Relaxed structures: Cs3Ag2Cl3Br2

Films of Cs3Ag2Cl3Br2 with (100) faces were cut to different thicknesses. Each has the bulk's composition, and bare surfaces. Indices refer to the conventional cell of the ordered crystal (I4/mmm). The in-plane lattice was held at the bulk's, and all atoms relaxed.

The (100) surface of Cs3Ag2Cl3Br2 (I4/mmm), 5.1 Å film, relaxed in HSE06:
20
Lattice="27.6451 0 0 0 5.245 0 0 0 15.5538" pbc="T T F"
Cs 13.823 2.624 6.093
Br 6.73 0.002 6.252
Br 20.915 0.002 6.252
Cl 10.36 2.624 6.316
Cl 17.285 2.624 6.316
Ag 7.827 2.624 6.622
Ag 19.818 2.624 6.622
Cs 3.539 2.624 7.182
Cs 24.106 2.624 7.182
Cl 0 2.625 7.457
Cl 13.823 0.001 8.097
Cs 10.283 0.001 8.371
Cs 17.362 0.001 8.371
Ag 5.995 0.002 8.932
Ag 21.65 0.002 8.932
Cl 3.462 0.002 9.238
Cl 24.183 0.002 9.238
Br 7.093 2.624 9.301
Br 20.552 2.624 9.301
Cs 0 0.002 9.461

The (100) surface of Cs3Ag2Cl3Br2 (I4/mmm), 5.1 Å film, relaxed in PBEsol:
20
Lattice="27.0964 0 0 0 5.1072 0 0 0 15.5538" pbc="T T F"
Cs 13.548 2.554 6.042
Cl 10.153 2.554 6.233
Cl 16.944 2.554 6.233
Br 6.649 0.001 6.292
Br 20.447 0.001 6.292
Ag 7.705 2.555 6.68
Ag 19.391 2.555 6.68
Cs 3.519 2.556 7.258
Cs 23.577 2.556 7.258
Cl 0 2.557 7.518
Cl 13.548 0 8.036
Cs 10.029 0.001 8.296
Cs 17.067 0.001 8.296
Ag 5.843 0.002 8.874
Ag 21.253 0.002 8.874
Cl 3.396 0.003 9.321
Cl 23.701 0.003 9.321
Br 6.899 2.556 9.262
Br 20.198 2.556 9.262
Cs 0 0.003 9.512

The (100) surface of Cs3Ag2Cl3Br2 (I4/mmm), 5.1 Å film, relaxed in r2SCAN:
20
Lattice="27.4488 0 0 0 5.21 0 0 0 15.5538" pbc="T T F"
Cs 13.724 2.605 6.03
Br 6.679 0.001 6.249
Br 20.769 0.001 6.249
Cl 10.267 2.606 6.255
Cl 17.182 2.606 6.255
Ag 7.761 2.606 6.636
Ag 19.688 2.606 6.636
Cs 3.574 2.607 7.204
Cs 23.875 2.607 7.204
Cl 0 2.608 7.489
Cl 13.724 0 8.065
Cs 10.15 0.001 8.35
Cs 17.299 0.001 8.35
Ag 5.964 0.002 8.918
Ag 21.485 0.002 8.918
Cl 3.457 0.002 9.299
Cl 23.992 0.002 9.299
Br 7.045 2.607 9.305
Br 20.404 2.607 9.305
Cs 0 0.003 9.524

The (100) surface of Cs3Ag2Cl3Br2 (I4/mmm), 7.7 Å film, relaxed in HSE06:
30
Lattice="27.6451 0 0 0 5.245 0 0 0 18.1076" pbc="T T F"
Br 6.685 0.002 6.186
Br 20.96 0.002 6.186
Ag 7.899 2.625 6.476
Ag 19.746 2.625 6.476
Cs 3.5 2.625 6.708
Cl 10.41 2.625 6.743
Cl 17.235 2.625 6.743
Cs 24.145 2.625 6.708
Cl 0 2.625 6.77
Cs 13.823 2.625 6.781
Cs 0 0.002 9.054
Cl 3.365 0.002 9.054
Ag 5.975 0.002 9.054
Cs 9.992 0.002 9.054
Cl 13.823 0.002 9.054
Cs 17.653 0.002 9.054
Ag 21.67 0.002 9.054
Cl 24.28 0.002 9.054
Br 6.724 2.625 9.054
Br 20.921 2.625 9.054
Cl 0 2.625 11.338
Cs 13.823 2.625 11.327
Cs 3.5 2.625 11.399
Cl 10.41 2.625 11.364
Cl 17.235 2.625 11.364
Cs 24.145 2.625 11.399
Ag 7.899 2.625 11.631
Ag 19.746 2.625 11.631
Br 6.685 0.002 11.921
Br 20.96 0.002 11.921

The (100) surface of Cs3Ag2Cl3Br2 (I4/mmm), 7.7 Å film, relaxed in PBEsol:
30
Lattice="27.0964 0 0 0 5.1072 0 0 0 18.1076" pbc="T T F"
Br 6.591 0.002 6.276
Br 20.505 0.002 6.276
Ag 7.741 2.555 6.567
Ag 19.355 2.555 6.567
Cl 0 2.556 6.808
Cs 3.472 2.556 6.76
Cl 10.199 2.556 6.774
Cs 13.548 2.556 6.836
Cl 16.897 2.556 6.774
Cs 23.625 2.556 6.76
Cs 0 0.002 9.054
Cl 3.28 0.002 9.054
Ag 5.816 0.002 9.054
Cs 9.683 0.002 9.054
Cl 13.548 0.002 9.054
Cs 17.414 0.002 9.054
Ag 21.28 0.002 9.054
Cl 23.817 0.002 9.054
Br 6.568 2.556 9.054
Br 20.529 2.556 9.054
Cl 0 2.556 11.299
Cs 3.472 2.556 11.348
Cl 10.199 2.556 11.333
Cs 13.548 2.556 11.271
Cl 16.897 2.556 11.333
Cs 23.625 2.556 11.348
Ag 7.741 2.557 11.54
Ag 19.355 2.557 11.54
Br 6.591 0.002 11.831
Br 20.505 0.002 11.831

The (100) surface of Cs3Ag2Cl3Br2 (I4/mmm), 7.7 Å film, relaxed in r2SCAN:
30
Lattice="27.4488 0 0 0 5.21 0 0 0 18.1076" pbc="T T F"
Br 6.642 0.002 6.196
Br 20.806 0.002 6.196
Ag 7.819 2.607 6.494
Ag 19.63 2.607 6.494
Cs 3.52 2.607 6.716
Cs 23.929 2.607 6.716
Cl 0 2.607 6.779
Cl 10.318 2.608 6.754
Cs 13.724 2.607 6.795
Cl 17.131 2.608 6.754
Cs 0 0.002 9.054
Cl 3.349 0.002 9.054
Ag 5.938 0.002 9.054
Cs 9.825 0.002 9.054
Cl 13.724 0.002 9.054
Cs 17.624 0.002 9.054
Ag 21.511 0.002 9.054
Cl 24.099 0.002 9.054
Br 6.665 2.607 9.054
Br 20.784 2.607 9.054
Cl 0 2.607 11.328
Cs 13.724 2.607 11.312
Cs 3.52 2.607 11.392
Cl 10.318 2.607 11.354
Cl 17.131 2.607 11.354
Cs 23.929 2.607 11.392
Ag 7.819 2.608 11.614
Ag 19.63 2.608 11.614
Br 6.642 0.002 11.912
Br 20.806 0.002 11.912

The (100) surface of Cs3Ag2Cl3Br2 (I4/mmm), 10.2 Å film, relaxed in HSE06:
40
Lattice="27.6451 0 0 0 5.245 0 0 0 20.6614" pbc="T T F"
Br 6.653 0.003 6.061
Br 20.992 0.003 6.061
Ag 7.843 2.623 6.365
Ag 19.802 2.623 6.365
Cl 10.372 2.626 6.548
Cs 13.823 2.626 6.511
Cl 17.273 2.626 6.548
Cs 3.444 2.625 6.973
Cs 24.201 2.625 6.973
Cl 0 2.625 7.225
Cl 13.823 0.003 8.662
Ag 5.953 0.003 8.804
Cs 10.003 0.003 8.76
Cs 17.642 0.003 8.76
Ag 21.692 0.003 8.804
Br 6.832 2.625 8.991
Br 20.813 2.625 8.991
Cl 3.404 0.003 9.23
Cl 24.241 0.003 9.23
Cs 0 0.003 9.448
Cs 13.823 2.626 11.214
Cl 10.419 2.626 11.431
Cl 17.226 2.626 11.431
Br 6.99 0.003 11.671
Br 20.655 0.003 11.671
Cs 3.819 2.625 11.901
Ag 7.87 2.625 11.858
Ag 19.775 2.625 11.858
Cs 23.826 2.625 11.901
Cl 0 2.625 11.999
Cl 13.823 0.003 13.436
Cs 10.378 0.003 13.689
Cs 17.267 0.003 13.689
Cl 3.45 0.003 14.113
Cl 24.195 0.003 14.113
Cs 0 0.003 14.151
Ag 5.979 0.005 14.296
Ag 21.666 0.005 14.296
Br 7.17 2.626 14.6
Br 20.475 2.626 14.6

The (100) surface of Cs3Ag2Cl3Br2 (I4/mmm), 10.2 Å film, relaxed in PBEsol:
40
Lattice="27.0964 0 0 0 5.1072 0 0 0 20.6614" pbc="T T F"
Br 6.573 0.003 6.198
Br 20.524 0.003 6.198
Ag 7.701 2.556 6.495
Ag 19.396 2.556 6.495
Cl 10.175 2.556 6.582
Cs 13.548 2.557 6.584
Cl 16.922 2.556 6.582
Cs 3.412 2.556 7.077
Cs 23.684 2.556 7.077
Cl 0 2.556 7.298
Cl 13.548 0.003 8.704
Cs 9.719 0.003 8.771
Cs 17.377 0.003 8.771
Ag 5.809 0.003 8.859
Ag 21.288 0.003 8.859
Br 6.706 2.556 9.046
Br 20.391 2.556 9.046
Cl 3.333 0.003 9.307
Cl 23.763 0.003 9.307
Cs 0 0.002 9.501
Cs 13.548 2.557 11.16
Cl 10.215 2.557 11.354
Cl 16.881 2.557 11.354
Br 6.842 0.003 11.616
Br 20.254 0.003 11.616
Ag 7.74 2.556 11.802
Ag 19.357 2.556 11.802
Cs 3.829 2.557 11.89
Cs 23.267 2.557 11.89
Cl 0 2.556 11.958
Cl 13.548 0.003 13.363
Cs 10.136 0.003 13.584
Cs 16.96 0.003 13.584
Cs 0 0.003 14.077
Cl 3.374 0.003 14.079
Cl 23.723 0.003 14.079
Ag 5.847 0.004 14.166
Ag 21.249 0.004 14.166
Br 6.976 2.556 14.463
Br 20.121 2.556 14.463

The (100) surface of Cs3Ag2Cl3Br2 (I4/mmm), 10.2 Å film, relaxed in r2SCAN:
40
Lattice="27.4488 0 0 0 5.21 0 0 0 20.6614" pbc="T T F"
Br 6.606 0.002 6.086
Br 20.843 0.002 6.086
Ag 7.774 2.607 6.399
Ag 19.675 2.607 6.399
Cs 13.724 2.608 6.514
Cl 10.29 2.608 6.558
Cl 17.159 2.608 6.558
Cs 3.464 2.608 6.998
Cs 23.985 2.608 6.998
Cl 0 2.608 7.261
Cl 13.724 0.003 8.681
Ag 5.919 0.003 8.819
Cs 9.867 0.003 8.789
Cs 17.581 0.003 8.789
Ag 21.53 0.003 8.819
Br 6.791 2.608 9.013
Br 20.658 2.608 9.013
Cl 3.393 0.003 9.281
Cl 24.056 0.003 9.281
Cs 0 0.003 9.501
Cs 13.724 2.608 11.161
Cl 10.332 2.608 11.381
Cl 17.117 2.608 11.381
Br 6.933 0.003 11.648
Br 20.515 0.003 11.648
Ag 7.805 2.608 11.842
Ag 19.643 2.608 11.842
Cs 3.857 2.608 11.873
Cs 23.592 2.608 11.873
Cl 0 2.608 11.981
Cl 13.724 0.003 13.4
Cs 10.261 0.003 13.664
Cs 17.188 0.003 13.664
Cs 0 0.003 14.147
Cl 3.435 0.003 14.103
Cl 24.014 0.003 14.103
Ag 5.951 0.003 14.262
Ag 21.498 0.003 14.262
Br 7.118 2.608 14.576
Br 20.331 2.608 14.576
